Magnetic moments of Cs2TlCoF6 (C2/m)

The starting structure is Materials Project mp-1112565.

VASP relaxed the atoms and the lattice in PBE+U, with PBE PAW potentials (F, Co, Cs_sv, Tl_d), a 520 eV cutoff, Gaussian smearing of 0.05 eV, U = 3.32 eV on Co d and 4×4×4 k-points along the computed cell's own vectors. r2SCAN was run once at that geometry, with no U, from the same starting spins. The spins are collinear and spin–orbit coupling is left out, so no moment has an orbital part. An atom's moment is the part within a sphere round it, so the atoms' moments needn't add up to the cell's. In a test, such moments on V to Ni lay typically 0.2 to 0.4 μB from measured ordered moments. In a test, a search of spin orders like the one below ended with antiparallel spins for three in four known antiferromagnets, and with parallel ones for seven in eight ferromagnets.

Computing times, on virtual CPUs of a shared Intel Xeon server
Method | k-points | Work | Runs | Total CPU time
PBE+U (VASP) | 4×4×4 | 1 cell of 10 atoms, relaxed | 27 | 12 h
r2SCAN (VASP) | 4×4×4 | 1 cell of 10 atoms, fixed geometry | 1 | 2 h
A total includes any relaxation, mostly from another method's geometry, and further runs for band edges, spin states, other properties or references, whose cells and meshes can differ.

The relaxed crystal lies within 0.1 Å of the higher symmetry I4/mmm. In a test of crystals so near a higher symmetry, about one in twenty had stopped over 1 meV per atom short of its minimum. The PBE+U formation energy is against the pure elements, each relaxed by the same method but with no U on Co. It includes the fitted corrections of Wang et al. (2021) that the Materials Project uses: −0.462 eV for each F and −1.638 eV for each Co. In a test on known compounds, such values lay typically 0.05 eV per atom from measured enthalpies, and over 0.18 in one case of ten. It doesn't show whether the crystal is stable against other compounds.

The crystal is monoclinic (C2/m). Its 10-atom cell in POSCAR format:
Cs2TlCoF6
1.0
-0.0063 4.6742 4.6717
4.6152 0 4.6654
4.6215 4.6742 -0.0063
F Co Cs Tl
6 1 2 1
Direct
0.2073 0.2127 0.7896
0.2043 0.7985 0.7926
0.7858 0.7899 0.2111
0.208 0.7899 0.2117
0.7851 0.2127 0.7889
0.7888 0.2041 0.2081
0.9966 0.0013 0.0003
0.2464 0.2514 0.2502
0.7467 0.7512 0.7505
0.4966 0.5013 0.5003

Spin moments in μB, in the same order of atoms:
PBE+U: 0.09 0.13 0.09 0.09 0.09 0.13 3.25 0.00 0.00 0.03
r2SCAN: 0.10 0.15 0.10 0.10 0.10 0.15 3.22 0.00 0.00 0.03

Net spin moment of the 10-atom cell: PBE+U gives 4.00 μB, r2SCAN gives 4.00 μB
Formation energy: PBE+U gives −2.569 eV/atom
Volume: PBE+U gives 20.18 Å³ per atom

In PBE+U the state given has parallel spins, and a gap at the computed k-points. Its spins started with sizes of 4 μB on Co. The crystal was first relaxed from a start with parallel spins, and two other patterns of signs were then tried at that geometry. The first state was taken further. The nearest other had antiparallel spins that cancel, and lay 11 meV per atom of Co above it. An order that wasn't tried may lie lower. The same was done from low starting moments on Co, which ended 33 meV per atom higher, with no moment on Co. While the symmetry was kept, the lowest of these states had partly filled d levels and no gap. So it was relaxed again with no symmetry, which lets the d orbitals fill otherwise. That lowered it by 89 meV per atom, and gave the structure and values here. The orders weren't compared again. Any distortions of under 0.02 Å were then averaged out. The crystal started in the space group Fm-3m and ended in C2/m. That change may belong to this one state at 0 K, and need not be seen in a sample.